Relaxed structures: V3CrO8

Biaxial strain was applied to V3CrO8 in the (001) plane. Positive strain is tensile. Indices refer to the conventional cell of the ordered crystal (Cmmm). On the tetragonal axes of the simpler crystal in which V and Cr aren't told apart, (001) is of the type {001}. The atoms and the rest of the lattice relaxed, so that the only stress is the imposed one.

V3CrO8 (Cmmm), +0.5% biaxial strain in the (001) plane, spin-polarized, relaxed in PBEsol:
{"group": "Cmmm", "cell": {"a": 6.401, "b": 6.426, "c": 5.609}, "sites": [["Cr", "2c", 0, 0.5, 0.5], ["O", "4i", 0, 0.1974, 0], ["O", "4j", 0, 0.2007, 0.5], ["O", "8o", 0.2, 0.5, 0.2437], ["V", "2b", 0, 0.5, 0], ["V", "4k", 0, 0, 0.2546]]}

V3CrO8 (Cmmm), +1% biaxial strain in the (001) plane, spin-polarized, relaxed in PBEsol:
{"group": "Cmmm", "cell": {"a": 6.433, "b": 6.458, "c": 5.588}, "sites": [["Cr", "2c", 0, 0.5, 0.5], ["O", "4i", 0, 0.1974, 0], ["O", "4j", 0, 0.2005, 0.5], ["O", "8o", 0.2, 0.5, 0.2437], ["V", "2b", 0, 0.5, 0], ["V", "4k", 0, 0, 0.2543]]}

V3CrO8 (Cmmm), +1.5% biaxial strain in the (001) plane, spin-polarized, relaxed in PBEsol:
{"group": "Cmmm", "cell": {"a": 6.465, "b": 6.49, "c": 5.567}, "sites": [["Cr", "2c", 0, 0.5, 0.5], ["O", "4i", 0, 0.1972, 0], ["O", "4j", 0, 0.2003, 0.5], ["O", "8o", 0.2, 0.5, 0.2436], ["V", "2b", 0, 0.5, 0], ["V", "4k", 0, 0, 0.254]]}

V3CrO8 (Cmmm), +1.5% biaxial strain in the (001) plane, other dimensions held, spin-polarized, relaxed in PBEsol:
{"group": "Cmmm", "cell": {"a": 6.465, "b": 6.49, "c": 5.632}, "sites": [["Cr", "2c", 0, 0.5, 0.5], ["O", "4i", 0, 0.1962, 0], ["O", "4j", 0, 0.1994, 0.5], ["O", "8o", 0.199, 0.5, 0.243], ["V", "2b", 0, 0.5, 0], ["V", "4k", 0, 0, 0.2542]]}
